Relaxed structures: GaSeS

The amount of As in GaSeS was varied, by putting it in place of one Se atom (3-fold site) in cells of 36, 24 and 12 atoms. In each cell the atoms and the lattice relaxed.

As substituting for Se (3-fold site) in GaSeS (P1), 8.33% As, relaxed in PBEsol (GPAW):
36
Lattice="6.4938 -2.5544 -6.6732 -8.5355 -5.3652 0.264 -7.2463 3.6997 -6.3934" pbc="T T T"
S -4.261 -0.941 -12.578
Se -5.564 -3.037 -10.868
Se -9.39 -2.915 -10.766
As -4.918 0.437 -9.804
Se -1.192 0.469 -9.744
Se -6.004 -5.028 -9.592
Ga -3.114 0.559 -8.163
Ga -6.592 0.716 -8.061
Ga -4.096 -5.095 -8.03
S 0.847 -1.93 -7.969
Ga -7.82 -4.954 -7.933
S -2.834 -1.776 -7.87
S -6.572 -1.65 -7.743
S -10.276 -1.51 -7.651
Ga 6.429 -2.579 -6.655
Ga 2.712 -2.41 -6.585
Ga -0.977 -2.266 -6.511
Ga -4.659 -2.094 -6.42
Ga -8.376 -1.957 -6.287
Ga -12.107 -1.832 -6.189
S -0.723 -4.482 -6.075
S -4.426 -4.299 -5.978
S -3.243 1.313 -6.034
S -7.049 1.451 -5.973
S -8.126 -4.186 -5.854
Se 2.595 -1.175 -4.526
Se -0.911 -0.949 -4.479
Se -4.542 -0.75 -4.413
Se -8.279 -0.619 -4.291
Se -1.332 -2.944 -3.208
Se -5.068 -2.756 -3.143
Se -8.783 -2.615 -3.022
Ga -3.17 -2.878 -1.579
Ga -6.877 -2.723 -1.466
S -1.936 0.48 -1.353
S -6.751 -5.06 -1.162

As substituting for Se (3-fold site) in GaSeS (P1), 12.5% As, relaxed in PBEsol (GPAW):
24
Lattice="-5.6205 -2.9903 -7.0551 3.6789 3.823 -6.3305 5.3524 -5.1788 0.4572" pbc="T T T"
Se 3.121 -3.034 -10.912
Se -1.822 0.17 -10.072
Se 1.867 0.575 -9.763
S -3.702 -2.37 -8.292
Ga -0.122 0.358 -8.309
Ga 1.472 -5.193 -8.175
S -0.05 -1.978 -7.992
Ga 3.552 0.808 -7.975
S 3.616 -1.533 -7.709
Ga -1.966 -2.602 -6.737
Ga 1.725 -2.188 -6.443
S -2.045 -4.84 -6.338
Ga 5.399 -1.758 -6.169
S 1.698 -4.427 -6.066
S 3.605 1.625 -5.908
S 5.326 -4.002 -5.778
Se -2.243 -1.28 -4.73
Se 1.521 -0.877 -4.415
Se 5.253 -0.528 -4.104
Se 1.85 -2.837 -3.103
As 5.55 -2.598 -2.967
Ga 3.67 -2.601 -1.406
S 3.592 -4.958 -1.121
Ga 5.341 -5.162 0.434

As substituting for Se (3-fold site) in GaSeS (P1), 25% As, relaxed in PBEsol (GPAW) (doubtful):
12
Lattice="-2.032 5.7062 -0.0957 -0.0683 -3.4259 6.6935 5.2538 6.0621 0.1877" pbc="T T T"
Ga 1.603 5.89 0.066
S 1.69 3.663 0.468
S 3.246 9.538 0.471
Se -0.133 1.229 2.091
Se 1.473 7.178 2.14
As -0.042 -0.857 3.213
Se 1.524 5.205 3.43
Ga 1.557 -0.533 5.059
Ga 3.412 5.353 5.073
S -0.245 2.819 5.281
S 3.37 2.998 5.411
Ga 5.167 2.64 6.877

As substituting for Se (3-fold site) in GaSeS (P1), 25% As, relaxed in r2SCAN (VASP):
12
Lattice="-2.0752 5.8522 -0.1086 -0.0724 -3.5283 6.7759 5.2692 6.1819 0.1556" pbc="T T T"
Ga 1.585 6.027 0.033
S 3.232 9.821 0.325
S 1.69 3.819 0.351
Se -0.135 1.147 2.128
Se 1.466 7.221 2.163
As -0.058 -0.909 3.286
Se 1.497 5.276 3.465
Ga 1.563 -0.577 5.099
Ga 3.403 5.434 5.091
S -0.291 2.949 5.408
S 3.358 3.108 5.528
Ga 5.178 2.656 6.921
